Trigonal SnGe4Si7 from first principles

The starting structure is that of Si (Fd-3m), with 1/12 of the Si replaced by Sn and 1/3 of the Si replaced by Ge in one ordered arrangement.

Structure relaxed by r2SCAN in the program VASP. Also run on that structure: TASK (VASP). Relaxed separately: the machine-learned potential PET-MAD-S 1.6 and optB86b-vdW (VASP).

Computing times, on virtual CPUs of a shared Intel Xeon server
Method | k-points | One run
r2SCAN (VASP) | 8×8×2 | not given
r2SCAN (GPAW) | 8×8×2 | 7.8 min on 8 CPUs
optB86b-vdW (VASP) | 8×8×2 | not given
rSCAN (GPAW) | 8×8×2 | 5.3 min on 4 CPUs
TASK (VASP) | 8×8×2 | not given
PET-MAD-S 1.6 | n/a | under 1 s on 1 CPU
One run is the wall time to compute the 12-atom cell from scratch, at fixed geometry with those k-points, plus any analysis of its bands, orbitals and charges, which differs between methods.

TASK is a meta-GGA for band gaps, whose exchange depends strongly on the kinetic energy density, with LDA correlation.

data_SnGe4Si7
_symmetry_space_group_name_H-M 'P3m1'
_symmetry_Int_Tables_number 156
_cell_length_a 3.956
_cell_length_b 3.956
_cell_length_c 19.481
_cell_angle_alpha 90
_cell_angle_beta 90
_cell_angle_gamma 120
loop_
_atom_site_label
_atom_site_fract_x
_atom_site_fract_y
_atom_site_fract_z
Si1 0.6667 0.3333 0.0799
Si2 0.3333 0.6667 0.2819
Si3 0 0 0.2441
Si4 0 0 0.6312
Si5 0.6667 0.3333 0.5933
Si6 0.3333 0.6667 0.7903
Si7 0 0 0.7524
Ge1 0 0 0.1203
Ge2 0.6667 0.3333 0.4711
Ge3 0.6667 0.3333 0.957
Ge4 0.3333 0.6667 0.9136
Sn1 0.3333 0.6667 0.415

Property | Method and value
Band gap (eV) | r2SCAN gives 0.00, TASK gives 0.23, optB86b-vdW gives 0.00
Formation energy (eV/atom) | r2SCAN gives 0.063, PET-MAD-S 1.6 gives 0.051
Volume per atom (Å³) | r2SCAN gives 22.01, PET-MAD-S 1.6 gives 22.06, optB86b-vdW gives 22.47
Bulk modulus (GPa) | PET-MAD-S 1.6 gives 75

It has no band gap in r2SCAN.

At 0 K, PET-MAD-S 1.6 finds no imaginary vibration in a supercell of 48 atoms. In r2SCAN it is unstable against its elements.